Magnetic moments of Li2MnVO5 (P4/nmm)

The starting structure is that of Li2TiGeO5 (P4/nmm), with Ti replaced by V, and Ge replaced by Mn.

VASP relaxed the atoms and the lattice in PBE+U, with PBE PAW potentials (Li_sv, O, V_pv, Mn_pv), a 520 eV cutoff, Gaussian smearing of 0.05 eV, U = 3.25 eV on V d, U = 3.9 eV on Mn d and 4×4×5 k-points along the computed cell's own vectors. r2SCAN was run once at that geometry, with no U, from the same starting spins. The spins are collinear and spin–orbit coupling is left out, so no moment has an orbital part. An atom's moment is the part within a sphere round it, so the atoms' moments needn't add up to the cell's. In a test, such moments on V to Ni lay typically 0.2 to 0.4 μB from measured ordered moments. In a test, a search of spin orders like the one below ended with antiparallel spins for three in four known antiferromagnets, and with parallel ones for seven in eight ferromagnets.

Computing times, on virtual CPUs of a shared server
Method | k-points | Work | Runs | Total CPU time
PBE+U (VASP) | 4×4×5 | 1 cell of 18 atoms, relaxed | 6 | 90 min
r2SCAN (VASP) | 4×4×5 | 1 cell of 18 atoms, fixed geometry | 1 | 30 min
A total includes any relaxation, mostly from another method's geometry, and further runs for band edges, spin states, other properties or references, whose cells and meshes can differ.

A machine-learned potential finds that the relaxed structure, once disturbed, distorts and gains about 7 meV per atom or more. In a metal, r2SCAN tends to overstate moments. The PBE+U formation energy is against the pure elements, each relaxed by the same method but with no U on V or Mn. It includes the fitted corrections of Wang et al. (2021) that the Materials Project uses: −0.687 eV for each O, −1.700 eV for each V and −1.668 eV for each Mn. In a test on known compounds, such values lay typically 0.05 eV per atom from measured enthalpies, and over 0.18 in one case of ten. It doesn't show whether the crystal is stable against other compounds.

The crystal is tetragonal (P4/nmm). Its 18-atom cell in JSON:
{"lattice_angstrom": [[6.5581, 0.0, 0.0], [0.0, 6.5581, 0.0], [0.0, 0.0, 4.837]], "species": ["Li", "Li", "Li", "Li", "O", "O", "O", "O", "O", "O", "O", "O", "O", "O", "V", "V", "Mn", "Mn"], "fractional": [[0.75, 0.25, 0.5], [0.25, 0.25, 0.5], [0.25, 0.75, 0.5], [0.75, 0.75, 0.5], [0.5, 0.7264, 0.7442], [0.5, 0.2736, 0.7442], [0.5, 0.0, 0.2113], [0.0, 0.5, 0.7887], [0.7264, 0.5, 0.2558], [0.0, 0.7736, 0.2558], [0.0, 0.2264, 0.2558], [0.2736, 0.5, 0.2558], [0.7736, 0.0, 0.7442], [0.2264, 0.0, 0.7442], [0.0, 0.5, 0.1349], [0.5, 0.0, 0.8651], [0.5, 0.5, 0.0], [0.0, 0.0, 0.0]]}

Spin moments in μB, in the same order of atoms:
PBE+U: 0.00 0.00 0.00 0.00 −0.10 −0.10 0.00 0.00 −0.10 −0.10 −0.10 −0.10 −0.10 −0.10 0.20 0.20 4.04 4.04
r2SCAN: 0.00 0.00 0.00 0.00 −0.04 −0.04 0.02 0.02 −0.04 −0.04 −0.04 −0.04 −0.04 −0.04 0.21 0.21 3.73 3.73

Property | Method and value
Net spin moment of the 18-atom cell | PBE+U gives 8.00 μB, r2SCAN gives 8.00 μB
Formation energy | PBE+U gives −2.198 eV/atom
Volume | PBE+U gives 11.56 Å³ per atom

In PBE+U the state given has parallel spins, and no gap or one of under 0.1 eV. Its spins started with sizes of 3 μB on V and 5 μB on Mn. The crystal was first relaxed from a start with parallel spins, and one other pattern of signs was then tried at that geometry. The first state is the one given. The other had antiparallel spins that cancel, and lay 233 meV per atom of Mn above it. An order that wasn't tried may lie lower. The relaxation kept the symmetry of the atoms and their starting spins. Any distortions of under 0.02 Å were then averaged out.